Relaxed structures: Pt6GeSi2

In Pt6GeSi2, every Ge atom was replaced by Ti or Pb. Each began in the structure of Pt6GeSi2, and the atoms and the lattice relaxed within its symmetry.

Pt6TiSi2 (P-6), relaxed in PBEsol (VASP):
{"group": "P-6", "cell": {"a": 6.696, "c": 3.412}, "sites": [["Pt", "3j", 0.0057, 0.2758, 0], ["Pt", "3k", 0.0008, 0.6168, 0.5], ["Si", "1b", 0, 0, 0.5], ["Si", "1c", "1/3", "2/3", 0], ["Ti", "1e", "2/3", "1/3", 0]]}

Pt6PbSi2 (P-6), unstable to distortion according to a learned potential, relaxed in PBEsol (VASP):
{"group": "P-6", "cell": {"a": 6.758, "c": 3.575}, "sites": [["Pb", "1e", "2/3", "1/3", 0], ["Pt", "3j", 0.0196, 0.2584, 0], ["Pt", "3k", 0.0493, 0.6202, 0.5], ["Si", "1b", 0, 0, 0.5], ["Si", "1c", "1/3", "2/3", 0]]}

Pt6PbSi2 (P-6), held on the lattice of Pt6GeSi2, relaxed in r2SCAN (VASP):
{"group": "P-6", "cell": {"a": 6.534, "c": 3.619}, "sites": [["Pb", "1e", "2/3", "1/3", 0], ["Pt", "3j", 0.0231, 0.2614, 0], ["Pt", "3k", 0.0397, 0.6176, 0.5], ["Si", "1b", 0, 0, 0.5], ["Si", "1c", "1/3", "2/3", 0]]}

Pt6PbSi2 (P-6), held on the lattice of Pt6GeSi2, relaxed in PBEsol (VASP):
{"group": "P-6", "cell": {"a": 6.54, "c": 3.555}, "sites": [["Pb", "1e", "2/3", "1/3", 0], ["Pt", "3j", 0.0215, 0.2612, 0], ["Pt", "3k", 0.0381, 0.6175, 0.5], ["Si", "1b", 0, 0, 0.5], ["Si", "1c", "1/3", "2/3", 0]]}
